Relaxed structures: TaNbRu4Rh2

In TaNbRu4Rh2, one Nb atom in 4 was replaced by Ti or W. All runs used one cell of 32 atoms, in which the atoms and the lattice relaxed.

TaNbRu4Rh2 (P4/mmm), relaxed in PBEsol:
{"group": "P4/mmm", "cell": {"a": 5.431, "c": 3.869}, "sites": [["Nb", "1b", 0, 0, 0.5], ["Rh", "2e", 0, 0.5, 0.5], ["Ru", "4j", 0.2507, 0.2507, 0], ["Ta", "1d", 0.5, 0.5, 0.5]]}

TaNbRu4Rh2 (P4/mmm), relaxed in HSE06:
{"group": "P4/mmm", "cell": {"a": 5.423, "c": 3.876}, "sites": [["Nb", "1b", 0, 0, 0.5], ["Rh", "2e", 0, 0.5, 0.5], ["Ru", "4j", 0.2513, 0.2513, 0], ["Ta", "1d", 0.5, 0.5, 0.5]]}

TaNbRu4Rh2 (P4/mmm), relaxed in HSEsol:
{"group": "P4/mmm", "cell": {"a": 5.386, "c": 3.852}, "sites": [["Nb", "1b", 0, 0, 0.5], ["Rh", "2e", 0, 0.5, 0.5], ["Ru", "4j", 0.2511, 0.2511, 0], ["Ta", "1d", 0.5, 0.5, 0.5]]}

Ti substituting for Nb in TaNbRu4Rh2 (P4/mmm), 1 in 4, relaxed in r2SCAN:
{"group": "I4/mmm", "cell": {"a": 10.892, "c": 7.778}, "sites": [["Nb", "2b", 0, 0, 0.5], ["Nb", "4c", 0, 0.5, 0], ["Rh", "8i", 0, 0.2487, 0], ["Rh", "8j", 0, 0.25, 0.5], ["Ru", "16k", 0.1254, 0.3746, 0.25], ["Ru", "16m", 0.1247, 0.1247, 0.2492], ["Ta", "8h", 0.2495, 0.2495, 0.5], ["Ti", "2a", 0, 0, 0]]}

Ti substituting for Nb in TaNbRu4Rh2 (P4/mmm), 1 in 4, relaxed in PBEsol:
{"group": "I4/mmm", "cell": {"a": 10.843, "c": 7.732}, "sites": [["Nb", "2b", 0, 0, 0.5], ["Nb", "4c", 0, 0.5, 0], ["Rh", "8i", 0, 0.2488, 0], ["Rh", "8j", 0, 0.25, 0.5], ["Ru", "16k", 0.1252, 0.3748, 0.25], ["Ru", "16m", 0.1244, 0.1244, 0.2491], ["Ta", "8h", 0.2495, 0.2495, 0.5], ["Ti", "2a", 0, 0, 0]]}

Ti substituting for Nb in TaNbRu4Rh2 (P4/mmm), 1 in 4, relaxed in HSE06:
{"group": "I4/mmm", "cell": {"a": 10.82, "c": 7.76}, "sites": [["Nb", "2b", 0, 0, 0.5], ["Nb", "4c", 0, 0.5, 0], ["Rh", "8i", 0, 0.2487, 0], ["Rh", "8j", 0, 0.25, 0.5], ["Ru", "16k", 0.1254, 0.3746, 0.25], ["Ru", "16m", 0.1245, 0.1245, 0.2495], ["Ta", "8h", 0.2496, 0.2496, 0.5], ["Ti", "2a", 0, 0, 0]]}

Ti substituting for Nb in TaNbRu4Rh2 (P4/mmm), 1 in 4, relaxed in HSEsol:
{"group": "I4/mmm", "cell": {"a": 10.748, "c": 7.708}, "sites": [["Nb", "2b", 0, 0, 0.5], ["Nb", "4c", 0, 0.5, 0], ["Rh", "8i", 0, 0.2487, 0], ["Rh", "8j", 0, 0.25, 0.5], ["Ru", "16k", 0.1253, 0.3747, 0.25], ["Ru", "16m", 0.1244, 0.1244, 0.2493], ["Ta", "8h", 0.2496, 0.2496, 0.5], ["Ti", "2a", 0, 0, 0]]}

W substituting for Nb in TaNbRu4Rh2 (P4/mmm), 1 in 4, relaxed in r2SCAN:
{"group": "I4/mmm", "cell": {"a": 10.901, "c": 7.767}, "sites": [["Nb", "2b", 0, 0, 0.5], ["Nb", "4c", 0, 0.5, 0], ["Rh", "8i", 0, 0.2479, 0], ["Rh", "8j", 0, 0.2493, 0.5], ["Ru", "16k", 0.1254, 0.3746, 0.25], ["Ru", "16m", 0.1237, 0.1237, 0.247], ["Ta", "8h", 0.2494, 0.2494, 0.5], ["W", "2a", 0, 0, 0]]}

W substituting for Nb in TaNbRu4Rh2 (P4/mmm), 1 in 4, relaxed in PBEsol:
{"group": "I4/mmm", "cell": {"a": 10.855, "c": 7.721}, "sites": [["Nb", "2b", 0, 0, 0.5], ["Nb", "4c", 0, 0.5, 0], ["Rh", "8i", 0, 0.2481, 0], ["Rh", "8j", 0, 0.2494, 0.5], ["Ru", "16k", 0.1251, 0.3749, 0.25], ["Ru", "16m", 0.1237, 0.1237, 0.2473], ["Ta", "8h", 0.2495, 0.2495, 0.5], ["W", "2a", 0, 0, 0]]}

W substituting for Nb in TaNbRu4Rh2 (P4/mmm), 1 in 4, relaxed in HSE06:
{"group": "I4/mmm", "cell": {"a": 10.845, "c": 7.729}, "sites": [["Nb", "2b", 0, 0, 0.5], ["Nb", "4c", 0, 0.5, 0], ["Rh", "8i", 0, 0.2478, 0], ["Rh", "8j", 0, 0.2491, 0.5], ["Ru", "16k", 0.1255, 0.3745, 0.25], ["Ru", "16m", 0.1235, 0.1235, 0.247], ["Ta", "8h", 0.2494, 0.2494, 0.5], ["W", "2a", 0, 0, 0]]}

W substituting for Nb in TaNbRu4Rh2 (P4/mmm), 1 in 4, relaxed in HSEsol:
{"group": "I4/mmm", "cell": {"a": 10.771, "c": 7.682}, "sites": [["Nb", "2b", 0, 0, 0.5], ["Nb", "4c", 0, 0.5, 0], ["Rh", "8i", 0, 0.2479, 0], ["Rh", "8j", 0, 0.2492, 0.5], ["Ru", "16k", 0.1254, 0.3746, 0.25], ["Ru", "16m", 0.1235, 0.1235, 0.2472], ["Ta", "8h", 0.2495, 0.2495, 0.5], ["W", "2a", 0, 0, 0]]}
